TaNbAsSb (Pmm2)

TaNbAsSb was built from TaNbAsP (Pmm2; itself made from NbP by substitution) by replacing P by Sb.

How was it computed?
r2SCAN: meta-GGA DFT (our DFT code), gave the structure
HSE06: hybrid DFT (our DFT code), relaxed for itself
PBEsol: plane-wave DFT (our DFT code), relaxed for itself
PET-OMAD-S: machine-learned potential, relaxed for itself

Computing times, on virtual CPUs of a shared Intel Xeon server
Method | k-points | One run
r2SCAN (our DFT code) | 11×11×3 | 2.5 min on 2 CPUs
PBEsol (our DFT code) | 11×11×3 | 2.8 min on 1 CPU
SCAN (VASP) | 11×11×3 | not given
HSE06 (our DFT code) | 10×10×3 | 2.3 min on 8 CPUs
PET-OMAD-S | n/a | under 1 s on 1 CPU
PBEsol+DMFT (w2dynamics) | 10×10×4 | not given
One run is the wall time to compute the 8-atom cell from scratch, at fixed geometry with those k-points, plus any analysis of its bands, orbitals and charges, which differs between methods. DMFT's k-points and times are for primitive cells, which can have fewer atoms, and one run covers its bands and all the iterations of its loop.

Where are the atoms?
The crystal is orthorhombic (Pmm2). Its primitive cell in POSCAR format:
TaNbAsSb
1.0
0 3.5731 0
3.5643 0 0
0 0 -12.1638
Sb As Nb Ta
2 2 2 2
Direct
0 0 0.0759
0.5 0 0.3414
0.5 0.5 0.589
0 0.5 0.8252
0 0.5 0.2507
0.5 0 0.749
0 0 0.518
0.5 0.5 0.9814

What is known of its stability?
At 0 K, r2SCAN finds no imaginary vibration at the zone centre.

What does the calculation predict?
Formation energy (eV/atom): r2SCAN gives −0.376, HSE06 gives −0.455, PBEsol gives −0.361, PET-OMAD-S gives −0.373
Volume per atom (Å³): r2SCAN gives 19.36, HSE06 gives 19.05, PBEsol gives 18.92, PET-OMAD-S gives 18.98
Bulk modulus (GPa): PBEsol gives 161, PET-OMAD-S gives 153
Shear modulus (GPa): PBEsol gives 81, PET-OMAD-S gives 73
Debye temperature from elasticity (K): PBEsol gives 348, PET-OMAD-S gives 331
Highest TO phonon at Γ (cm⁻¹): r2SCAN gives 254, HSE06 gives 264, PBEsol gives 258, PET-OMAD-S gives 264

It has no band gap in r2SCAN. It has none in HSE06 either. Dynamical mean-field theory (PBEsol+DMFT in w2dynamics; U = 3.1 eV and J = 0.48 eV on Nb d; a static U of 2 eV on As p and 2 eV on Sb p) describes the paramagnet at 600 K. Such results depend on U and J, and some true Mott insulators stay metals. The paramagnet is a semimetal, or has a gap too narrow to survive at this temperature. It has no large unscreened d moment.